Relaxed structures: Ta7V

Biaxial strain was applied to Ta7V in the (100) plane. Positive strain is tensile. The atoms and the rest of the lattice relaxed, so that the only stress is the imposed one.

Ta7V (Pmmm), -1.6% biaxial strain in the (100) plane, relaxed in r2SCAN (VASP):
{"group": "Pmmm", "cell": {"a": 3.332, "b": 4.571, "c": 9.099}, "sites": [["Ta", "1a", 0, 0, 0], ["Ta", "1c", 0, 0, 0.5], ["Ta", "1f", 0.5, 0.5, 0], ["Ta", "2r", 0, 0.5, 0.2629], ["Ta", "2s", 0.5, 0, 0.2523], ["V", "1h", 0.5, 0.5, 0.5]]}

Ta7V (Pmmm), -1.6% biaxial strain in the (100) plane, relaxed in PBEsol (GPAW):
{"group": "Pmmm", "cell": {"a": 3.314, "b": 4.53, "c": 9.03}, "sites": [["Ta", "1a", 0, 0, 0], ["Ta", "1c", 0, 0, 0.5], ["Ta", "1f", 0.5, 0.5, 0], ["Ta", "2r", 0, 0.5, 0.2616], ["Ta", "2s", 0.5, 0, 0.2524], ["V", "1h", 0.5, 0.5, 0.5]]}

Ta7V (Pmmm), -0.8% biaxial strain in the (100) plane, relaxed in r2SCAN (VASP):
{"group": "Pmmm", "cell": {"a": 3.3, "b": 4.608, "c": 9.173}, "sites": [["Ta", "1a", 0, 0, 0], ["Ta", "1c", 0, 0, 0.5], ["Ta", "1f", 0.5, 0.5, 0], ["Ta", "2r", 0, 0.5, 0.2629], ["Ta", "2s", 0.5, 0, 0.2521], ["V", "1h", 0.5, 0.5, 0.5]]}

Ta7V (Pmmm), -0.8% biaxial strain in the (100) plane, relaxed in PBEsol (GPAW):
{"group": "Pmmm", "cell": {"a": 3.284, "b": 4.567, "c": 9.103}, "sites": [["Ta", "1a", 0, 0, 0], ["Ta", "1c", 0, 0, 0.5], ["Ta", "1f", 0.5, 0.5, 0], ["Ta", "2r", 0, 0.5, 0.2618], ["Ta", "2s", 0.5, 0, 0.2523], ["V", "1h", 0.5, 0.5, 0.5]]}

Ta7V (Pmmm), +0.8% biaxial strain in the (100) plane, relaxed in r2SCAN (VASP):
{"group": "Pmmm", "cell": {"a": 3.238, "b": 4.683, "c": 9.321}, "sites": [["Ta", "1a", 0, 0, 0], ["Ta", "1c", 0, 0, 0.5], ["Ta", "1f", 0.5, 0.5, 0], ["Ta", "2r", 0, 0.5, 0.2632], ["Ta", "2s", 0.5, 0, 0.2519], ["V", "1h", 0.5, 0.5, 0.5]]}

Ta7V (Pmmm), +0.8% biaxial strain in the (100) plane, relaxed in PBEsol (GPAW):
{"group": "Pmmm", "cell": {"a": 3.223, "b": 4.64, "c": 9.25}, "sites": [["Ta", "1a", 0, 0, 0], ["Ta", "1c", 0, 0, 0.5], ["Ta", "1f", 0.5, 0.5, 0], ["Ta", "2r", 0, 0.5, 0.2617], ["Ta", "2s", 0.5, 0, 0.2522], ["V", "1h", 0.5, 0.5, 0.5]]}

Ta7V (Pmmm), +1.6% biaxial strain in the (100) plane, relaxed in r2SCAN (VASP):
{"group": "Pmmm", "cell": {"a": 3.209, "b": 4.72, "c": 9.395}, "sites": [["Ta", "1a", 0, 0, 0], ["Ta", "1c", 0, 0, 0.5], ["Ta", "1f", 0.5, 0.5, 0], ["Ta", "2r", 0, 0.5, 0.2634], ["Ta", "2s", 0.5, 0, 0.252], ["V", "1h", 0.5, 0.5, 0.5]]}

Ta7V (Pmmm), +1.6% biaxial strain in the (100) plane, relaxed in PBEsol (GPAW):
{"group": "Pmmm", "cell": {"a": 3.195, "b": 4.677, "c": 9.323}, "sites": [["Ta", "1a", 0, 0, 0], ["Ta", "1c", 0, 0, 0.5], ["Ta", "1f", 0.5, 0.5, 0], ["Ta", "2r", 0, 0.5, 0.2619], ["Ta", "2s", 0.5, 0, 0.2523], ["V", "1h", 0.5, 0.5, 0.5]]}

Ta7V (Pmmm), +1.6% biaxial strain in the (100) plane, other dimensions held, relaxed in r2SCAN (VASP):
{"group": "Pmmm", "cell": {"a": 3.268, "b": 4.72, "c": 9.395}, "sites": [["Ta", "1a", 0, 0, 0], ["Ta", "1c", 0, 0, 0.5], ["Ta", "1f", 0.5, 0.5, 0], ["Ta", "2r", 0, 0.5, 0.2631], ["Ta", "2s", 0.5, 0, 0.2519], ["V", "1h", 0.5, 0.5, 0.5]]}

Ta7V (Pmmm), +1.6% biaxial strain in the (100) plane, other dimensions held, relaxed in PBEsol (GPAW):
{"group": "Pmmm", "cell": {"a": 3.253, "b": 4.677, "c": 9.323}, "sites": [["Ta", "1a", 0, 0, 0], ["Ta", "1c", 0, 0, 0.5], ["Ta", "1f", 0.5, 0.5, 0], ["Ta", "2r", 0, 0.5, 0.2617], ["Ta", "2s", 0.5, 0, 0.2522], ["V", "1h", 0.5, 0.5, 0.5]]}
